Relaxed structures: YNbO4

In YNbO4, one Y atom in 4 was replaced by K, Mo or Bi. All runs used one cell of 24 atoms, in which the atoms and the lattice relaxed.

K substituting for Y in YNbO4 (C2/c), 1 in 4, spin-polarized, relaxed in r2SCAN:
24
Lattice="0.2148 -5.5886 3.8861 0.2148 5.5886 3.8861 -7.1101 0 -0.0876" pbc="T T T"
O -2.437 -0.423 0.777
Nb -4.39 1.238 0.917
O -6.343 -0.423 1.057
O -4.19 0.274 2.53
O -1.104 3.274 2.482
O -4.609 -2.273 2.743
Nb -6.066 -1.173 2.829
Y -6.097 4.156 2.813
Y -2.468 -1.432 2.907
O -0.875 0.354 3.018
O -3.957 3.316 2.977
O -0.352 -2.315 3.326
O -2.702 -3.284 4.417
O -6.589 2.442 4.404
O -6.025 -0.335 4.581
Y -0.62 -4.145 4.847
Nb -0.62 0.957 4.847
K -4.175 1.515 4.803
O -2.325 -0.335 5.025
O -5.649 -3.284 5.189
O -1.762 2.442 5.202
O -0.365 0.354 6.676
Nb -2.285 -1.173 6.777
O -4.16 0.274 7.076

K substituting for Y in YNbO4 (C2/c), 1 in 4, spin-polarized, relaxed in PBEsol:
24
Lattice="0.1732 -5.4921 3.8258 0.1732 5.4921 3.8258 -7.2056 0 -0.0048" pbc="T T T"
O -2.407 -0.432 0.771
Nb -4.46 1.282 0.953
O -6.514 -0.432 1.136
O -4.278 0.235 2.492
O -1.111 3.185 2.48
O -4.724 -2.28 2.842
Y -2.566 -1.391 2.888
Nb -6.2 -1.184 2.883
O -4.023 3.212 2.891
O -0.967 0.372 3.013
O -0.43 -2.307 3.257
O -2.752 -3.211 4.399
O -6.614 2.413 4.371
O -6.154 -0.326 4.577
Y -0.684 -4.109 4.782
Nb -0.684 1.106 4.782
K -4.287 1.468 4.779
O -2.42 -0.326 4.981
O -5.822 -3.211 5.16
O -1.96 2.413 5.187
O -0.402 0.372 6.55
Y -6.008 -1.391 6.671
Nb -2.374 -1.184 6.675
O -4.296 0.235 7.066

K substituting for Y in YNbO4 (C2/c), 1 in 4, spin-polarized, relaxed in r2SCAN+rVV10:
24
Lattice="0.2122 -5.5573 3.8775 0.2122 5.5573 3.8775 -7.0806 0 -0.0842" pbc="T T T"
O -2.442 -0.41 0.785
Nb -4.372 1.219 0.917
O -6.302 -0.41 1.049
O -4.187 0.267 2.544
O -1.095 3.25 2.478
O -4.591 -2.277 2.735
Nb -6.041 -1.166 2.818
Y -2.465 -1.424 2.905
O -0.868 0.352 3.008
O -3.941 3.28 2.976
O -0.356 -2.307 3.318
O -2.696 -3.257 4.415
O -6.558 2.444 4.41
O -6.003 -0.334 4.576
Y -0.62 -4.122 4.836
Nb -0.62 0.953 4.836
K -4.16 1.503 4.794
O -2.318 -0.334 5.013
O -5.624 -3.257 5.174
O -1.762 2.444 5.178
Y -5.856 -1.424 6.683
O -0.372 0.352 6.665
Nb -2.279 -1.166 6.77
O -4.133 0.267 7.045

K substituting for Y in YNbO4 (C2/c), 1 in 4, spin-polarized, relaxed in r2SCAN0:
24
Lattice="0.2316 -5.5659 3.8813 0.2316 5.5659 3.8813 -7.0331 0 -0.1225" pbc="T T T"
O -2.512 -0.418 0.782
Nb -4.338 1.221 0.894
O -6.164 -0.418 1.005
O -4.137 0.306 2.543
O -1.098 3.261 2.47
O -4.535 -2.246 2.716
Nb -5.973 -1.161 2.799
Y -6.034 4.125 2.77
Y -2.41 -1.441 2.898
O -0.808 0.334 2.997
O -3.909 3.32 2.952
O -0.313 -2.305 3.321
O -2.657 -3.283 4.392
O -6.524 2.425 4.382
O -5.936 -0.342 4.552
Y -0.59 -4.118 4.836
Nb -0.59 0.92 4.836
K -4.106 1.541 4.775
O -2.276 -0.342 4.998
O -5.555 -3.283 5.158
O -1.689 2.425 5.168
O -0.371 0.334 6.675
Nb -2.239 -1.161 6.751
O -4.076 0.306 7.007

Mo substituting for Y in YNbO4 (C2/c), 1 in 4, spin-polarized, relaxed in r2SCAN:
24
Lattice="0.1834 -5.4934 3.7689 0.1834 5.4934 3.7689 -7.0121 0 -0.0328" pbc="T T T"
O -2.531 -0.331 0.807
Nb -4.337 1.12 0.922
O -6.142 -0.331 1.036
O -4.589 -2.282 2.382
O -1.055 3.137 2.577
Y -2.519 -1.409 2.837
Nb -6.051 -1.147 2.796
O -4.17 0.42 2.765
Y -5.971 4.084 2.776
O -0.818 0.319 2.935
O -0.423 -2.357 3.068
O -3.901 3.211 3.231
O -6.189 2.206 4.329
O -2.762 -3.179 4.394
O -5.975 -0.444 4.531
Y -0.647 -4.056 4.707
Nb -0.647 1.1 4.707
Mo -4.153 1.764 4.691
O -2.331 -0.444 4.851
O -5.544 -3.179 4.987
O -2.117 2.206 5.053
O -0.476 0.319 6.48
Nb -2.255 -1.147 6.585
O -4.137 0.42 6.617

Mo substituting for Y in YNbO4 (C2/c), 1 in 4, spin-polarized, relaxed in PBEsol:
24
Lattice="0.1806 -5.4517 3.7635 0.1806 5.4517 3.7635 -6.935 0 -0.0313" pbc="T T T"
O -2.528 -0.313 0.83
Nb -4.289 1.087 0.921
O -6.05 -0.313 1.012
O -4.555 -2.275 2.352
O -1.05 3.099 2.581
Y -2.49 -1.411 2.829
Nb -5.986 -1.106 2.798
O -4.152 0.414 2.795
Y -5.907 4.041 2.777
O -0.786 0.302 2.908
O -0.413 -2.353 3.057
O -3.843 3.177 3.254
O -6.108 2.186 4.308
O -2.74 -3.142 4.382
O -5.936 -0.433 4.554
Y -0.641 -4.011 4.7
Nb -0.641 1.073 4.7
Mo -4.109 1.758 4.685
O -2.282 -0.433 4.816
O -5.477 -3.142 4.988
O -2.109 2.186 5.061
O -0.496 0.302 6.493
Nb -2.231 -1.106 6.572
O -4.065 0.414 6.575

Mo substituting for Y in YNbO4 (C2/c), 1 in 4, spin-polarized, relaxed in r2SCAN+rVV10:
24
Lattice="0.1811 -5.4668 3.7591 0.1811 5.4668 3.7591 -6.9916 0 -0.0295" pbc="T T T"
O -2.532 -0.326 0.81
Nb -4.324 1.115 0.921
O -6.117 -0.326 1.033
O -4.576 -2.278 2.381
O -1.052 3.11 2.576
Y -2.513 -1.404 2.829
Nb -6.034 -1.142 2.794
O -4.163 0.417 2.767
Y -5.955 4.063 2.773
O -0.813 0.312 2.924
O -0.424 -2.357 3.055
O -3.892 3.189 3.221
O -6.171 2.205 4.317
O -2.755 -3.154 4.389
O -5.961 -0.435 4.527
Y -0.648 -4.036 4.695
Nb -0.648 1.098 4.695
Mo -4.143 1.747 4.68
O -2.326 -0.435 4.834
O -5.532 -3.154 4.972
O -2.115 2.205 5.044
O -0.483 0.312 6.466
Nb -2.253 -1.142 6.567
O -4.124 0.417 6.594

Mo substituting for Y in YNbO4 (C2/c), 1 in 4, spin-polarized, relaxed in r2SCAN0:
24
Lattice="0.1874 -5.4639 3.753 0.1874 5.4639 3.753 -6.9735 0 -0.0419" pbc="T T T"
O -2.523 -0.331 0.797
Nb -4.312 1.111 0.912
O -6.1 -0.331 1.027
O -4.56 -2.261 2.373
O -1.055 3.128 2.564
O -4.152 0.416 2.741
Y -2.499 -1.404 2.82
Nb -6.011 -1.136 2.776
Y -5.937 4.06 2.757
O -0.801 0.319 2.922
O -0.407 -2.336 3.055
O -3.876 3.203 3.204
O -6.16 2.191 4.306
O -2.744 -3.169 4.372
O -5.948 -0.447 4.502
Y -0.637 -4.031 4.686
Nb -0.637 1.086 4.686
Mo -4.124 1.756 4.665
O -2.301 -0.447 4.828
O -5.504 -3.169 4.958
O -2.088 2.191 5.024
O -0.474 0.319 6.45
Nb -2.237 -1.136 6.554
O -4.096 0.416 6.589

Bi substituting for Y in YNbO4 (C2/c), 1 in 4, relaxed in r2SCAN:
24
Lattice="0.1693 -5.5311 3.8216 0.1693 5.5311 3.8216 -7.1163 0 -0.0019" pbc="T T T"
O -2.459 -0.371 0.774
Nb -4.405 1.196 0.954
O -6.352 -0.371 1.135
O -1.099 3.211 2.517
O -4.665 -2.301 2.566
O -4.189 0.325 2.645
Y -2.532 -1.42 2.87
Nb -6.127 -1.185 2.853
Y -6.11 4.111 2.86
O -0.915 0.369 3.038
O -0.426 -2.32 3.215
O -3.976 3.23 3.164
O -2.795 -3.223 4.422
O -6.4 2.346 4.427
O -5.952 -0.371 4.584
Y -0.678 -4.109 4.777
Nb -0.678 1.16 4.777
Bi -4.236 1.46 4.776
O -2.52 -0.371 4.968
O -5.677 -3.223 5.129
O -2.072 2.346 5.125
O -0.441 0.369 6.515
Nb -2.345 -1.185 6.699
O -4.283 0.325 6.907

Bi substituting for Y in YNbO4 (C2/c), 1 in 4, relaxed in PBEsol:
24
Lattice="0.1768 -5.4943 3.8252 0.1768 5.4943 3.8252 -7.0332 0 -0.0196" pbc="T T T"
O -2.456 -0.355 0.793
Nb -4.352 1.154 0.944
O -6.247 -0.355 1.095
O -1.086 3.186 2.513
O -4.609 -2.287 2.554
O -4.162 0.309 2.66
Nb -6.051 -1.143 2.838
Y -6.031 4.075 2.846
Y -2.495 -1.42 2.868
O -0.868 0.354 3.014
O -0.407 -2.309 3.22
O -3.917 3.208 3.159
O -2.757 -3.199 4.415
O -6.323 2.336 4.406
O -5.902 -0.36 4.596
Y -0.658 -4.073 4.779
Nb -0.658 1.118 4.779
Bi -4.175 1.465 4.769
O -2.447 -0.36 4.943
O -5.592 -3.199 5.124
O -2.027 2.336 5.133
O -0.448 0.354 6.544
Nb -2.299 -1.143 6.7
O -4.188 0.309 6.878

Bi substituting for Y in YNbO4 (C2/c), 1 in 4, relaxed in r2SCAN+rVV10:
24
Lattice="0.1709 -5.5035 3.8166 0.1709 5.5035 3.8166 -7.0842 0 -0.0064" pbc="T T T"
O -2.46 -0.363 0.78
Nb -4.385 1.183 0.95
O -6.31 -0.363 1.12
O -1.092 3.188 2.517
O -4.643 -2.299 2.563
O -4.182 0.317 2.647
Nb -6.098 -1.173 2.844
Y -2.519 -1.415 2.866
Y -6.08 4.088 2.851
O -0.897 0.363 3.025
O -0.422 -2.316 3.206
O -3.956 3.205 3.154
O -2.78 -3.199 4.418
O -6.367 2.343 4.42
O -5.935 -0.366 4.581
Y -0.672 -4.086 4.77
Nb -0.672 1.148 4.77
Bi -4.214 1.457 4.767
O -2.493 -0.366 4.952
O -5.648 -3.199 5.116
O -2.061 2.343 5.113
O -0.446 0.363 6.515
Nb -2.33 -1.173 6.69
O -4.246 0.317 6.886

Bi substituting for Y in YNbO4 (C2/c), 1 in 4, relaxed in r2SCAN0:
24
Lattice="0.1793 -5.494 3.8135 0.1793 5.494 3.8135 -7.0511 0 -0.0235" pbc="T T T"
O -2.454 -0.364 0.772
Nb -4.362 1.164 0.939
O -6.27 -0.364 1.105
O -4.625 -2.282 2.532
O -1.091 3.195 2.513
O -4.167 0.32 2.634
Nb -6.064 -1.156 2.827
Y -6.043 4.079 2.832
Y -2.502 -1.415 2.859
O -0.876 0.364 3.022
O -0.403 -2.299 3.201
O -3.92 3.212 3.158
O -2.768 -3.206 4.407
O -6.333 2.319 4.392
O -5.91 -0.37 4.56
Y -0.657 -4.074 4.764
Nb -0.657 1.132 4.764
Bi -4.183 1.477 4.752
O -2.455 -0.37 4.945
O -5.598 -3.206 5.098
O -2.032 2.319 5.112
O -0.438 0.364 6.506
Nb -2.302 -1.156 6.677
O -4.198 0.32 6.87
